Crystal record: Sn5Se4Te (R-3m)

Sn5Se4Te was modelled from Pb5Se4Te (R-3m; itself made from PbSe by substitution) by replacing Pb by Sn.

Structure relaxed by r2SCAN in our DFT code. Also run on that structure: mTASK (VASP). Relaxed separately: PBEsol (our DFT code) and the machine-learned potential PET-MAD-S 1.6.

Computing times, on virtual CPUs of a shared AMD EPYC server
Method | k-points | One run
r2SCAN (our DFT code) | 8×8×8 | 1.7 min on 2 CPUs
PBEsol (our DFT code) | 8×8×8 | 96 s on 1 CPU
mTASK (VASP) | 8×8×8 | not given
HISS (our DFT code) | 8×8×8 | 59 s on 16 CPUs
HSE06 (our DFT code) | 8×8×8 | 52 s on 16 CPUs
PET-MAD-S 1.6 | n/a | under 1 s on 1 CPU
One run is the wall time to compute the 10-atom cell from scratch, at fixed geometry with those k-points, plus any analysis of its bands, orbitals and charges, which differs between methods.

Spin-orbit coupling is left out of the properties listed below, though the crystal holds Te. mTASK is a more strongly nonlocal form of the meta-GGA TASK, made for the gaps of low-dimensional materials.

The crystal is trigonal (R-3m). Its primitive cell in POSCAR format:
Sn5Se4Te
1.0
-2.1543 3.7314 0
2.1543 3.7314 0
-2.1543 -1.2438 -17.5372
Se Te Sn
4 1 5
Direct
0.0976 0.8049 0.7073
0.6992 0.6016 0.9024
0.3008 0.3984 0.0976
0.9024 0.1951 0.2927
0.5 0 0.5
0.7966 0.4068 0.6103
0.3984 0.2033 0.8049
0 0 0
0.6016 0.7967 0.1951
0.2034 0.5932 0.3897

Property | r2SCAN | PBEsol | PET-MAD-S 1.6 | mTASK
Band gap (eV) | 0.00 | n/a | n/a | 0.12
Formation energy (eV/atom) | −0.376 | −0.415 | −0.386 | n/a
Volume per atom (Å³) | 28.19 | 27.20 | 28.40 | n/a
Bulk modulus (GPa) | n/a | n/a | 47 | n/a
Highest TO phonon at Γ (cm⁻¹) | 151 | 151 | 168 | n/a

It has no band gap in r2SCAN. It has none in HSE06 either.

The polar vibrations of monochalcogenides of Ge, Sn or Pb are sensitive to the pseudopotential, the basis and, with a narrow gap or none, the k-mesh. Under one functional, two programs can differ on them by tens of cm⁻¹, and even on whether the cell is stable, so a difference between methods needn't come from the functional. At 0 K, r2SCAN finds it unstable, with imaginary vibration at the zone centre (down to 53i cm⁻¹), though PBEsol finds no imaginary vibration at the zone centre.